Relaxed structures: Cd3ZnS2Se2

Films of Cd3ZnS2Se2 with (010) faces were cut to different thicknesses. Each has the bulk's composition, and bare surfaces. Indices refer to the conventional cell of the ordered crystal (Cm). The in-plane lattice was held at the bulk's, and all atoms relaxed.

Cd3ZnS2Se2 (Cm), relaxed in PBE:
{"group": "Cm", "cell": {"a": 13.991, "b": 4.176, "c": 7.287, "beta": 100.03}, "sites": [["Cd", "2a", 0.0075, 0.5, 0.4995], ["Cd", "2a", 0.2554, 0.5, 0.2622], ["Cd", "2a", 0.495, 0.5, 0.0024], ["S", "2a", 0.1937, 0.5, 0.5786], ["S", "2a", 0.4417, 0.5, 0.3182], ["Se", "2a", 0.1886, 0, 0.0482], ["Se", "2a", 0.4239, 0, 0.8011], ["Zn", "2a", 0.2442, 0, 0.7398]]}

The (010) surface of Cd3ZnS2Se2 (Cm), 4.2 Å film, relaxed in PBE:
16
Lattice="7.2866 0.0001 0 -2.4371 13.7767 0 0 0 15.0887" pbc="T T F"
Se 1.379 1.123 6.229
Se 6.37 4.396 6.249
S 3.796 7.861 6.304
S 1.307 11.247 6.524
Zn 1.078 3.348 7.154
Cd 5.887 6.808 7.167
Cd 3.448 10.148 7.244
Cd 0.988 13.62 7.252
Cd 4.666 3.259 7.845
Cd 2.206 6.732 7.837
Zn -0.14 10.237 7.935
Cd 4.668 13.696 7.922
S 2.526 4.358 8.565
S 5.015 0.973 8.785
Se 5.152 11.285 8.84
Se 0.161 8.012 8.86

The (010) surface of Cd3ZnS2Se2 (Cm), 6.3 Å film, relaxed in PBE:
24
Lattice="7.2866 0.0001 0 -2.4371 13.7767 0 0 0 17.1768" pbc="T T F"
Se 1.223 1.068 6.262
Se 6.231 4.252 6.3
S 3.634 7.706 6.359
S 1.161 11.17 6.529
Cd 5.891 6.776 6.827
Cd 3.403 10.125 6.877
Cd 1.001 13.633 6.868
Zn 1.076 3.36 7
Cd 0.158 0.209 8.588
S 4.967 0.927 8.588
Cd 5.014 3.506 8.588
S 2.487 4.311 8.588
Cd 2.602 6.931 8.589
Se 0.141 8.003 8.589
Zn 0.218 10.532 8.589
Se 5.084 11.28 8.589
Zn 1.076 3.36 10.175
Cd 3.403 10.125 10.302
Cd 1.001 13.634 10.308
Cd 5.89 6.775 10.35
S 1.161 11.17 10.648
S 3.634 7.706 10.819
Se 1.223 1.068 10.914
Se 6.231 4.251 10.875

The (010) surface of Cd3ZnS2Se2 (Cm), 8.4 Å film, relaxed in PBE:
32
Lattice="7.2866 0.0001 0 -2.4371 13.7767 0 0 0 19.2649" pbc="T T F"
Se 1.266 1.106 6.189
Se 6.248 4.258 6.275
S 3.639 7.7 6.287
S 1.158 11.167 6.564
Cd 5.848 6.751 6.935
Cd 3.369 10.073 6.978
Cd 0.945 13.612 7.016
Zn 1.042 3.336 7.109
Cd 0.06 0.141 8.339
Cd 4.913 3.458 8.421
Cd 2.523 6.868 8.401
Zn 0.144 10.458 8.52
Se 5.044 11.249 8.626
S 4.925 0.894 8.692
S 2.44 4.288 8.676
Se 0.096 7.96 8.675
Se 1.314 1.072 10.59
Se 6.262 4.361 10.639
S 3.707 7.783 10.573
S 1.221 11.177 10.589
Zn 1.362 3.57 10.745
Cd 3.694 10.347 10.844
Cd -1.159 7.03 10.926
Cd 1.305 13.757 10.864
Cd 2.163 6.724 12.249
Zn -0.177 10.225 12.156
Cd 4.587 3.186 12.287
Cd 4.629 13.64 12.33
S 2.376 4.279 12.701
S 4.857 0.812 12.978
Se 5.029 11.147 12.99
Se 0.047 7.995 13.076

The (010) surface of Cd3ZnS2Se2 (Cm), 10.4 Å film, relaxed in PBE:
40
Lattice="7.2866 0.0001 0 -2.4371 13.7767 0 0 0 21.353" pbc="T T F"
Se 1.224 1.1 6.211
Se 6.229 4.228 6.285
S 3.581 7.654 6.326
S 1.121 11.142 6.604
Cd 5.82 6.729 6.86
Cd 3.336 10.044 6.939
Cd 0.919 13.596 6.944
Zn 1.033 3.335 7.118
Cd 0.075 0.145 8.414
Cd 4.917 3.453 8.47
Cd 2.527 6.867 8.511
S 4.923 0.888 8.591
Se 0.094 7.972 8.554
Zn 0.142 10.474 8.611
Se 5.034 11.241 8.559
S 2.439 4.278 8.69
Se 1.274 1.038 10.677
Zn 1.342 3.529 10.676
Se 6.237 4.315 10.676
Cd -1.175 6.993 10.677
S 3.66 7.75 10.677
Cd 3.649 10.343 10.677
S 1.173 11.169 10.677
Cd 1.305 13.763 10.677
S 2.438 4.279 12.663
Zn 0.141 10.474 12.743
S 4.922 0.889 12.762
Cd 2.526 6.868 12.843
Se 0.094 7.972 12.799
Se 5.033 11.241 12.794
Cd 0.074 0.145 12.939
Cd 4.917 3.454 12.883
Zn 1.032 3.336 14.235
Cd 3.336 10.045 14.414
Cd 0.918 13.597 14.409
Cd 5.82 6.73 14.493
S 1.121 11.143 14.75
S 3.58 7.655 15.027
Se 1.224 1.101 15.142
Se 6.229 4.228 15.068
